Ag4Mn3NiO8 (C2/m)

The starting structure is that of Li4CoNi3O8 (C2/m), with Ni replaced by Mn, Li replaced by Ag, and Co replaced by Ni.

Method
VASP relaxed the atoms and the lattice in PBE+U, with PBE PAW potentials (O, Mn_pv, Ni_pv, Ag), a 520 eV cutoff, Gaussian smearing of 0.05 eV, U = 3.9 eV on Mn d, U = 6.2 eV on Ni d and 5×5×5 k-points along the computed cell's own vectors. r2SCAN was run once at that geometry, with no U, from the same starting spins. The spins are collinear and spin–orbit coupling is left out, so no moment has an orbital part. An atom's moment is the part within a sphere round it, so the atoms' moments needn't add up to the cell's. In a test, such moments on V to Ni lay typically 0.2 to 0.4 μB from measured ordered moments. In a test, a search of spin orders like the one below ended with antiparallel spins for three in four known antiferromagnets, and with parallel ones for seven in eight ferromagnets.

Computing times, on virtual CPUs of a shared Intel Xeon server
Method | k-points | Work | Runs | Total CPU time
PBE+U (VASP) | 5×5×5 | 1 cell of 16 atoms, relaxed | 16 | 12 h
r2SCAN (VASP) | 5×5×5 | 1 cell of 16 atoms, fixed geometry | 1 | 77 min
A total includes any relaxation, mostly from another method's geometry, and further runs for band edges, spin states, other properties or references, whose cells and meshes can differ.

A machine-learned potential finds that the relaxed structure, once disturbed, distorts and gains about 114 meV per atom or more. The atoms moved far, or the cell changed much in shape, as it relaxed. So its bonds may not be those of the starting structure. In a metal, r2SCAN tends to overstate moments. The PBE+U formation energy is against the pure elements, each relaxed by the same method but with no U on Mn or Ni. It includes the fitted corrections of Wang et al. (2021) that the Materials Project uses: −0.687 eV for each O, −1.668 eV for each Mn and −2.541 eV for each Ni. In a test on known compounds, such values lay typically 0.05 eV per atom from measured enthalpies, and over 0.18 in one case of ten. It doesn't show whether the crystal is stable against other compounds.

Results
Net spin moment of the 16-atom cell: PBE+U gives 13.00 μB, r2SCAN gives 13.00 μB
Formation energy: PBE+U gives −1.205 eV/atom
Volume: PBE+U gives 11.86 Å³ per atom

In PBE+U the state given has parallel spins, and no gap or one of under 0.1 eV. Its spins started with sizes of 5 μB on Mn and 1 μB on Ni. The crystal was first relaxed from a start with parallel spins, and two other patterns of signs were then tried at that geometry. The first state is the one given. The nearest other had antiparallel spins that don't cancel, with a net moment of 1.00 μB for this cell, and lay 18 meV per atom of Mn or Ni above it. An order that wasn't tried may lie lower. The relaxation kept the symmetry of the atoms and their starting spins. Any distortions of under 0.02 Å were then averaged out.

Structure
The crystal is monoclinic (C2/m). Its 16-atom cell in POSCAR format:
Ag4Mn3NiO8
1.0
6.538 -3.0066 0.0962
6.538 3.0066 0.0962
-4.3327 0 4.7637
O Mn Ni Ag
8 3 1 4
Direct
0.6846 0.2116 0.7319
0.2131 0.2131 0.2388
0.2116 0.6846 0.7319
0.73 0.73 0.2661
0.27 0.27 0.7339
0.7884 0.3154 0.2681
0.7869 0.7869 0.7612
0.3154 0.7884 0.2681
0.5 0.5 0
0 0.5 0.5
0.5 0 0.5
0 0 0
0.5 0.5 0.5
0 0.5 0
0 0 0.5
0.5 0 0

Spin moments in μB, in the same order of atoms:
PBE+U: −0.06 −0.07 −0.06 −0.07 −0.07 −0.06 −0.07 −0.06 3.94 3.73 3.73 1.78 0.03 −0.03 0.01 −0.03
r2SCAN: 0.02 0.01 0.02 0.01 0.01 0.02 0.01 0.02 3.79 3.47 3.47 1.66 0.04 0.00 0.02 0.00